NaNiNbO4 (P4322)

The starting structure is that of LiZnNbO4 (P4322), with Zn replaced by Ni, and Li replaced by Na.

VASP relaxed the atoms and the lattice in PBE+U, with PBE PAW potentials (O, Na_pv, Ni_pv, Nb_pv), a 520 eV cutoff, Gaussian smearing of 0.05 eV, U = 6.2 eV on Ni d and 4×4×3 k-points along the computed cell's own vectors. r2SCAN was run once at that geometry, with no U, from the same starting spins. The spins are collinear and spin–orbit coupling is left out, so no moment has an orbital part. An atom's moment is the part within a sphere round it, so the atoms' moments needn't add up to the cell's. In a test, such moments on V to Ni lay typically 0.2 to 0.4 μB from measured ordered moments. In a test, a search of spin orders like the one below ended with antiparallel spins for three in four known antiferromagnets, and with parallel ones for seven in eight ferromagnets.

Computing times, on virtual CPUs of a shared Intel Xeon server
Method | k-points | Work | Runs | Total CPU time
PBE+U (VASP) | 4×4×3 | 1 cell of 28 atoms, relaxed | 8 | 14 h
r2SCAN (VASP) | 4×4×3 | 1 cell of 28 atoms, fixed geometry | 1 | 97 min
A total includes any relaxation, mostly from another method's geometry, and further runs for band edges, spin states, other properties or references, whose cells and meshes can differ.

The PBE+U formation energy is against the pure elements, each relaxed by the same method but with no U on Ni. It includes the fitted corrections of Wang et al. (2021) that the Materials Project uses: −0.687 eV for each O and −2.541 eV for each Ni. In a test on known compounds, such values lay typically 0.05 eV per atom from measured enthalpies, and over 0.18 in one case of ten. It doesn't show whether the crystal is stable against other compounds.

Property | Method and value
Net spin moment of the 28-atom cell | PBE+U gives 0.00 μB, r2SCAN gives 0.01 μB
Formation energy | PBE+U gives −2.262 eV/atom
Volume | PBE+U gives 12.55 Å³ per atom

In PBE+U the state given has antiparallel spins that cancel, and a gap at the computed k-points. Its spins started with sizes of 3 μB on Ni. The crystal was first relaxed from a start with parallel spins, and two other patterns of signs were then tried at that geometry. The lower lay 160 meV per atom of Ni below the first state, so it was relaxed in its turn and is the one given. The first had parallel spins, with a net moment of 8.00 μB for this cell. An order that wasn't tried may lie lower. The relaxation kept the symmetry of the atoms and their starting spins. Any distortions of under 0.02 Å were then averaged out.

The crystal is tetragonal (P4322). Its 28-atom cell in JSON:
{"lattice_angstrom": [[6.3429, 0.0, 0.0], [0.0, 6.3429, 0.0], [0.0, 0.0, 8.7324]], "species": ["O", "O", "O", "O", "O", "O", "O", "O", "O", "O", "O", "O", "O", "O", "O", "O", "Na", "Na", "Na", "Na", "Ni", "Ni", "Ni", "Ni", "Nb", "Nb", "Nb", "Nb"], "fractional": [[0.2717, 0.521, 0.4784], [0.521, 0.7283, 0.7284], [0.479, 0.2717, 0.2284], [0.7283, 0.521, 0.5216], [0.7283, 0.479, 0.9784], [0.0111, 0.7164, 0.227], [0.479, 0.7283, 0.2716], [0.521, 0.2717, 0.7716], [0.2836, 0.0111, 0.977], [0.9889, 0.2836, 0.727], [0.7164, 0.0111, 0.023], [0.2836, 0.9889, 0.523], [0.9889, 0.7164, 0.773], [0.7164, 0.9889, 0.477], [0.0111, 0.2836, 0.273], [0.2717, 0.479, 0.0216], [0.2243, 0.0, 0.25], [0.0, 0.2243, 0.0], [0.0, 0.7757, 0.5], [0.7757, 0.0, 0.75], [0.2716, 0.2716, 0.625], [0.2716, 0.7284, 0.875], [0.7284, 0.7284, 0.125], [0.7284, 0.2716, 0.375], [0.7849, 0.5, 0.75], [0.2151, 0.5, 0.25], [0.5, 0.7849, 0.5], [0.5, 0.2151, 0.0]]}

Spin moments in μB, in the same order of atoms:
PBE+U: 0.02 −0.02 −0.02 −0.02 0.02 0.02 0.02 0.02 −0.02 0.02 0.02 0.02 −0.02 −0.02 −0.02 −0.02 0.00 0.00 0.00 0.00 1.82 −1.82 1.82 −1.82 0.00 0.00 0.00 0.00
r2SCAN: 0.04 −0.04 −0.04 −0.04 0.04 0.04 0.04 0.04 −0.04 0.04 0.04 0.04 −0.04 −0.04 −0.04 −0.04 0.00 0.00 0.00 0.00 1.71 −1.71 1.71 −1.71 0.00 0.00 0.00 0.00